Crystal record: In2PSb (R-3m)

The starting structure is that of InSb (Fm-3m), with half of the Sb replaced by P in one ordered arrangement.

PBEsol: plane-wave DFT (our DFT code), gave the structure
PET-OMat-S: machine-learned potential, relaxed for itself
BLYP: plane-wave DFT (VASP), relaxed for itself

Computing times, on virtual CPUs of a shared Intel Xeon (Granite Rapids) server
Method | k-points | One run
PBEsol (our DFT code) | 10×10×10 | 53 s on 1 CPU
BLYP (VASP) | 10×10×10 | not given
SCAN (VASP) | 10×10×10 | not given
PET-OMat-S | n/a | under 1 s on 1 CPU
One run is the wall time to compute the 4-atom cell from scratch, at fixed geometry with those k-points, plus any analysis of its bands, orbitals and charges, which differs between methods.

The density of states is a broadened average over interpolated bands, and can be 20% or more from the value at the Fermi level itself. The formation energy's elemental references include orthorhombic P. The Fermi velocity is from interpolated bands, which at times puts it 10 to 20% too low.

data_In2PSb
_symmetry_space_group_name_H-M 'R-3m'
_symmetry_Int_Tables_number 166
_cell_length_a 3.937
_cell_length_b 3.937
_cell_length_c 21.264
_cell_angle_alpha 90
_cell_angle_beta 90
_cell_angle_gamma 120
loop_
_atom_site_label
_atom_site_fract_x
_atom_site_fract_y
_atom_site_fract_z
P1 0 0 0.5
In1 0 0 0.2377
Sb1 0 0 0

At 0 K, PBEsol finds no imaginary vibration at the zone centre.

Property | PBEsol | PET-OMat-S | BLYP
Formation energy (eV/atom) | −0.013 | 0.022 | 0.048
Volume per atom (Å³) | 23.79 | 25.14 | 27.29
Bulk modulus (GPa) | 66 | 50 | n/a
Density of states at E_F (states/eV per atom) | 0.50 | n/a | 0.59
Shear modulus (GPa) | 24 | 19 | n/a
Debye temperature from elasticity (K) | 219 | 196 | n/a
Highest phonon at Γ (cm⁻¹) | 184 | 172 | n/a
Mean Fermi velocity (10⁵ m/s) | 10.1 | n/a | 8.8

It has no band gap in PBEsol. With 14×14×14 k-points in place of 10×10×10, PBEsol gives a mean Fermi velocity of 9.0 × 10⁵ m/s.